Crystal record: Co4FeSbO8 (C2/m)

The starting structure is that of Co4CrSbO8 (C2/m), with Cr replaced by Fe.

VASP relaxed the atoms and the lattice in PBE+U, with PBE PAW potentials (O, Fe_pv, Co, Sb), a 520 eV cutoff, Gaussian smearing of 0.05 eV, U = 5.3 eV on Fe d, U = 3.32 eV on Co d and 5×5×5 k-points along the computed cell's own vectors. r2SCAN was run once at that geometry, with no U, from the same starting spins. The spins are collinear and spin–orbit coupling is left out, so no moment has an orbital part. An atom's moment is the part within a sphere round it, so the atoms' moments needn't add up to the cell's. In a test, such moments on V to Ni lay typically 0.2 to 0.4 μB from measured ordered moments. In a test, a search of spin orders like the one below ended with antiparallel spins for three in four known antiferromagnets, and with parallel ones for seven in eight ferromagnets.

Computing times, on virtual CPUs of a shared Intel Xeon server
Method | k-points | Work | Runs | Total CPU time
PBE+U (VASP) | 5×5×5 | 1 cell of 14 atoms, relaxed | 18 | 33 h
r2SCAN (VASP) | 5×5×5 | 1 cell of 14 atoms, fixed geometry | 1 | 34 min
A total includes any relaxation, mostly from another method's geometry, and further runs for band edges, spin states, other properties or references, whose cells and meshes can differ.

The PBE+U formation energy is against the pure elements, each relaxed by the same method but with no U on Fe or Co. It includes the fitted corrections of Wang et al. (2021) that the Materials Project uses: −0.687 eV for each O, −2.256 eV for each Fe and −1.638 eV for each Co. In a test on known compounds, such values lay typically 0.05 eV per atom from measured enthalpies, and over 0.18 in one case of ten. It doesn't show whether the crystal is stable against other compounds.

The crystal is monoclinic, C2/m (No. 12), with a = 10.478 Å, b = 6.012 Å, c = 6.160 Å, β = 124.3°. These and the sites are of the conventional cell, and the computed one has 14 atoms.

Element | Site | Position | Spin moment in PBE+U (μB) | Spin moment in r2SCAN (μB)
O | 4i | 0.2307, 0, 0.7093 | 0.14 | 0.17
O | 4i | 0.2311, 0, 0.2402 | 0.04 | 0.05
O | 8j | 0.0011, 0.2292, 0.2443 | 0.07 | 0.08
Fe | 2c | 0, 0, 1/2 | 4.27 | 4.07
Co | 4i | 0.3610, 0, 0.0934 | −2.66 | −2.58
Co | 4f | 1/4, 1/4, 1/2 | 2.70 | 2.67
Sb | 2a | 0, 0, 0 | −0.02 | −0.02

Net spin moment of the 14-atom cell: PBE+U gives 5.00 μB, r2SCAN gives 4.98 μB
Formation energy: PBE+U gives −1.573 eV/atom
Volume: PBE+U gives 11.46 Å³ per atom

In PBE+U the state given has antiparallel spins that don't cancel, and a gap at the computed k-points. Its spins started with sizes of 5 μB on Fe and 4 μB on Co. The crystal was first relaxed from a start with parallel spins, and two other patterns of signs were then tried at that geometry. The lower lay 48 meV per atom of Co or Fe below the first state, so it was relaxed in its turn and is the one given. The first had parallel spins, with a net moment of 17.00 μB for this cell. An order that wasn't tried may lie lower. The relaxation kept the symmetry of the atoms and their starting spins. Any distortions of under 0.02 Å were then averaged out.